Relaxed structures: Sn5S4Se

Biaxial strain was applied to Sn5S4Se in the (001) plane. Positive strain is tensile. Indices refer to the conventional cell of the ordered crystal (Immm). On the cubic axes of the simpler crystal in which S and Se aren't told apart, (001) is of the type {110}. The atoms and the rest of the lattice relaxed, so that the only stress is the imposed one.

Sn5S4Se (Immm), -2% biaxial strain in the (001) plane, relaxed in PBE (VASP):
{"group": "Immm", "cell": {"a": 4.08, "b": 5.78, "c": 21.122}, "sites": [["S", "4j", 0, 0.5, 0.202], ["S", "4j", 0, 0.5, 0.3997], ["Se", "2d", 0, 0.5, 0], ["Sn", "2a", 0, 0, 0], ["Sn", "4i", 0, 0, 0.199], ["Sn", "4i", 0, 0, 0.3957]]}

Sn5S4Se (Immm), -1% biaxial strain in the (001) plane, relaxed in PBE (VASP):
{"group": "Immm", "cell": {"a": 4.122, "b": 5.839, "c": 20.966}, "sites": [["S", "4j", 0, 0.5, 0.2019], ["S", "4j", 0, 0.5, 0.3997], ["Se", "2d", 0, 0.5, 0], ["Sn", "2a", 0, 0, 0], ["Sn", "4i", 0, 0, 0.1991], ["Sn", "4i", 0, 0, 0.3957]]}

Sn5S4Se (Immm), +1% biaxial strain in the (001) plane, relaxed in PBE (VASP):
{"group": "Immm", "cell": {"a": 4.205, "b": 5.957, "c": 20.666}, "sites": [["S", "4j", 0, 0.5, 0.2019], ["S", "4j", 0, 0.5, 0.3996], ["Se", "2d", 0, 0.5, 0], ["Sn", "2a", 0, 0, 0], ["Sn", "4i", 0, 0, 0.199], ["Sn", "4i", 0, 0, 0.3957]]}

Sn5S4Se (Immm), +2% biaxial strain in the (001) plane, relaxed in PBE (VASP):
{"group": "Immm", "cell": {"a": 4.247, "b": 6.016, "c": 20.522}, "sites": [["S", "4j", 0, 0.5, 0.2019], ["S", "4j", 0, 0.5, 0.3997], ["Se", "2d", 0, 0.5, 0], ["Sn", "2a", 0, 0, 0], ["Sn", "4i", 0, 0, 0.199], ["Sn", "4i", 0, 0, 0.3956]]}

Sn5S4Se (Immm), +2% biaxial strain in the (001) plane, other dimensions held, relaxed in PBE (VASP):
{"group": "Immm", "cell": {"a": 4.247, "b": 6.016, "c": 20.814}, "sites": [["S", "4j", 0, 0.5, 0.2018], ["S", "4j", 0, 0.5, 0.3995], ["Se", "2d", 0, 0.5, 0], ["Sn", "2a", 0, 0, 0], ["Sn", "4i", 0, 0, 0.199], ["Sn", "4i", 0, 0, 0.3957]]}
